Computed properties of NaMg4SbBi2 (P4/mmm)

NaMg4SbBi2 was derived from CsMg4SbBi2 (P4/mmm) by replacing Cs by Na.

The geometry is from r2SCAN (our DFT code, 500 eV cutoff) under symmetry constraints. Single-point runs followed with HLE17 (VASP). Values from PBEsol (our DFT code) and the machine-learned potential SevenNet-l3i5 follow a separate relaxation.

Computing times, on virtual CPUs of a shared AMD EPYC server
Method | k-points | One run
r2SCAN (our DFT code) | 5×5×2 | 28 s on 1 CPU
PBEsol (our DFT code) | 5×5×2 | 19 s on 1 CPU
HLE17 (VASP) | 5×5×2 | not given
HISS (our DFT code) | 3×3×1 | 32 s on 1 CPU
HSE06 (VASP) | 3×3×1 | not given
SevenNet-l3i5 | n/a | under 1 s on 1 CPU
One run is the wall time to compute the 8-atom cell from scratch, at fixed geometry with those k-points, plus any analysis of its bands, orbitals and charges, which differs between methods.

A machine-learned potential finds that this structure, once disturbed, distorts and gains at least 17 meV per atom. Spin-orbit coupling is left out of the properties listed below, though the crystal holds Bi and Sb. HLE17 is the meta-GGA TPSS with its exchange raised by a quarter and its correlation halved, for band gaps.

The crystal is tetragonal (P4/mmm). Its primitive cell in POSCAR format:
NaMg4SbBi2
1.0
4.7019 0 0
0 4.7019 0
0 0 10.9897
Mg Sb Na Bi
4 1 1 2
Direct
0 0.5 0.3332
0 0.5 0.6668
0.5 0 0.3332
0.5 0 0.6668
0 0 0.5
0 0 0
0.5 0.5 0.1805
0.5 0.5 0.8195

Property | Method and value
Band gap (eV) | r2SCAN gives 0.69, PBEsol gives 0.15, HLE17 gives 0.81
Formation energy (eV/atom) | r2SCAN gives −0.416, PBEsol gives −0.303, SevenNet-l3i5 gives −0.273
Volume per atom (Å³) | r2SCAN gives 30.37, PBEsol gives 29.68, SevenNet-l3i5 gives 31.12
Harmonic-mean electron mass (m_e) | HLE17 gives 0.097
Harmonic-mean hole mass (m_e) | r2SCAN gives 0.31, HLE17 gives 0.34
Highest TO phonon at Γ (cm⁻¹) | r2SCAN gives 269, PBEsol gives 264, SevenNet-l3i5 gives 208

In r2SCAN the gap is indirect; the valence edge is mainly Bi p and Sb p.

At 0 K, r2SCAN finds it unstable, with imaginary vibration at the zone centre (down to 41i cm⁻¹).